Relaxed structures: Mn2Ga5

In Mn2Ga5, one Mn atom in 12 was replaced by Ti, V or Mo. All runs used one cell of 42 atoms, in which the atoms and the lattice relaxed.

Ti substituting for Mn in Mn2Ga5 (P4/mbm), 1 in 12, spin-polarized, relaxed in PBEsol:
{"group": "Amm2", "cell": {"a": 7.971, "b": 12.305, "c": 12.285}, "sites": [["Ga", "2b", 0.5, 0, 0.5002], ["Ga", "2b", 0.5, 0, 0.9994], ["Ga", "4c", 0.1679, 0, 0.0005], ["Ga", "4c", 0.1686, 0, 0.4969], ["Ga", "4e", 0.5, 0.1149, 0.179], ["Ga", "4e", 0.5, 0.1149, 0.8211], ["Ga", "4e", 0.5, 0.1791, 0.386], ["Ga", "4e", 0.5, 0.1798, 0.6145], ["Ga", "8f", 0.1672, 0.179, 0.3847], ["Ga", "8f", 0.1676, 0.1151, 0.1795], ["Ga", "8f", 0.1679, 0.1804, 0.6136], ["Ga", "8f", 0.1692, 0.1179, 0.8229], ["Mn", "2a", 0, 0, 0.3196], ["Mn", "4c", 0.3338, 0, 0.6787], ["Mn", "4c", 0.3339, 0, 0.3211], ["Mn", "4d", 0, 0.1773, 0.0012], ["Mn", "8f", 0.3325, 0.178, 0.0001], ["Ti", "2a", 0, 0, 0.6798]]}

Ti substituting for Mn in Mn2Ga5 (P4/mbm), 1 in 12, spin-polarized, relaxed in r2SCAN (doubtful):
{"group": "Amm2", "cell": {"a": 8.107, "b": 12.5, "c": 12.503}, "sites": [["Ga", "2b", 0.5, 0, 0.5002], ["Ga", "2b", 0.5, 0, 0.9999], ["Ga", "4c", 0.1667, 0, 0.4972], ["Ga", "4c", 0.1675, 0, 0.0013], ["Ga", "4e", 0.5, 0.114, 0.1784], ["Ga", "4e", 0.5, 0.1157, 0.8224], ["Ga", "4e", 0.5, 0.1779, 0.3864], ["Ga", "4e", 0.5, 0.1794, 0.6145], ["Ga", "8f", 0.1663, 0.1792, 0.6139], ["Ga", "8f", 0.1666, 0.1786, 0.3837], ["Ga", "8f", 0.1671, 0.1169, 0.8231], ["Ga", "8f", 0.1674, 0.115, 0.1788], ["Mn", "2a", 0, 0, 0.3183], ["Mn", "4c", 0.334, 0, 0.3212], ["Mn", "4c", 0.337, 0, 0.6801], ["Mn", "4d", 0, 0.1785, 0.0008], ["Mn", "8f", 0.3325, 0.1796, 0.9999], ["Ti", "2a", 0, 0, 0.6796]]}

V substituting for Mn in Mn2Ga5 (P4/mbm), 1 in 12, spin-polarized, relaxed in PBEsol:
{"group": "Amm2", "cell": {"a": 7.961, "b": 12.268, "c": 12.256}, "sites": [["Ga", "2b", 0.5, 0, 0.5001], ["Ga", "2b", 0.5, 0, 0.9996], ["Ga", "4c", 0.1664, 0, 0.4982], ["Ga", "4c", 0.1675, 0, 0.001], ["Ga", "4e", 0.5, 0.1146, 0.179], ["Ga", "4e", 0.5, 0.1155, 0.8212], ["Ga", "4e", 0.5, 0.179, 0.3858], ["Ga", "4e", 0.5, 0.18, 0.6146], ["Ga", "8f", 0.1663, 0.1791, 0.6143], ["Ga", "8f", 0.1668, 0.1794, 0.3845], ["Ga", "8f", 0.1668, 0.1161, 0.8217], ["Ga", "8f", 0.1671, 0.1156, 0.1795], ["Mn", "2a", 0, 0, 0.32], ["Mn", "4c", 0.3332, 0, 0.3217], ["Mn", "4c", 0.3351, 0, 0.6788], ["Mn", "4d", 0, 0.1776, 0.0009], ["Mn", "8f", 0.332, 0.1783, 0.9998], ["V", "2a", 0, 0, 0.6786]]}

V substituting for Mn in Mn2Ga5 (P4/mbm), 1 in 12, spin-polarized, relaxed in r2SCAN:
{"group": "Amm2", "cell": {"a": 8.089, "b": 12.449, "c": 12.475}, "sites": [["Ga", "2b", 0.5, 0, 0.0004], ["Ga", "2b", 0.5, 0, 0.5004], ["Ga", "4c", 0.1646, 0, 0.4983], ["Ga", "4c", 0.167, 0, 0.0016], ["Ga", "4e", 0.5, 0.1139, 0.1788], ["Ga", "4e", 0.5, 0.1157, 0.8221], ["Ga", "4e", 0.5, 0.1779, 0.3861], ["Ga", "4e", 0.5, 0.1794, 0.6152], ["Ga", "8f", 0.1646, 0.178, 0.6146], ["Ga", "8f", 0.1647, 0.1145, 0.8218], ["Ga", "8f", 0.1663, 0.179, 0.3834], ["Ga", "8f", 0.1672, 0.1151, 0.1789], ["Mn", "2a", 0, 0, 0.3187], ["Mn", "4c", 0.3333, 0, 0.3219], ["Mn", "4c", 0.3364, 0, 0.68], ["Mn", "4d", 0, 0.179, 0.0004], ["Mn", "8f", 0.3319, 0.1799, 0.9997], ["V", "2a", 0, 0, 0.678]]}

Mo substituting for Mn in Mn2Ga5 (P4/mbm), 1 in 12, spin-polarized, relaxed in PBEsol:
{"group": "Amm2", "cell": {"a": 7.981, "b": 12.294, "c": 12.28}, "sites": [["Ga", "2b", 0.5, 0, 0.0001], ["Ga", "2b", 0.5, 0, 0.4991], ["Ga", "4c", 0.1671, 0, 0.0012], ["Ga", "4c", 0.1682, 0, 0.4966], ["Ga", "4e", 0.5, 0.1143, 0.1789], ["Ga", "4e", 0.5, 0.1163, 0.822], ["Ga", "4e", 0.5, 0.1787, 0.3854], ["Ga", "4e", 0.5, 0.1803, 0.6145], ["Ga", "8f", 0.1661, 0.1791, 0.3842], ["Ga", "8f", 0.167, 0.1153, 0.1795], ["Ga", "8f", 0.1672, 0.1802, 0.614], ["Ga", "8f", 0.1686, 0.1174, 0.823], ["Mn", "2a", 0, 0, 0.3193], ["Mn", "4c", 0.333, 0, 0.3215], ["Mn", "4c", 0.3406, 0, 0.6791], ["Mn", "4d", 0, 0.1775, 0.0013], ["Mn", "8f", 0.3321, 0.1784, 0.9997], ["Mo", "2a", 0, 0, 0.6786]]}

Mo substituting for Mn in Mn2Ga5 (P4/mbm), 1 in 12, spin-polarized, relaxed in r2SCAN:
{"group": "Amm2", "cell": {"a": 8.108, "b": 12.46, "c": 12.502}, "sites": [["Ga", "2b", 0.5, 0, 0.0013], ["Ga", "2b", 0.5, 0, 0.4998], ["Ga", "4c", 0.1665, 0, 0.0018], ["Ga", "4c", 0.1669, 0, 0.4968], ["Ga", "4e", 0.5, 0.1138, 0.1792], ["Ga", "4e", 0.5, 0.1156, 0.8224], ["Ga", "4e", 0.5, 0.1781, 0.3857], ["Ga", "4e", 0.5, 0.1795, 0.6154], ["Ga", "8f", 0.1658, 0.1791, 0.3832], ["Ga", "8f", 0.166, 0.1791, 0.6141], ["Ga", "8f", 0.1671, 0.1154, 0.8229], ["Ga", "8f", 0.1672, 0.1149, 0.179], ["Mn", "2a", 0, 0, 0.3183], ["Mn", "4c", 0.3331, 0, 0.3219], ["Mn", "4c", 0.3405, 0, 0.6797], ["Mn", "4d", 0, 0.1788, 0.0005], ["Mn", "8f", 0.3318, 0.1797, 0.9998], ["Mo", "2a", 0, 0, 0.6777]]}
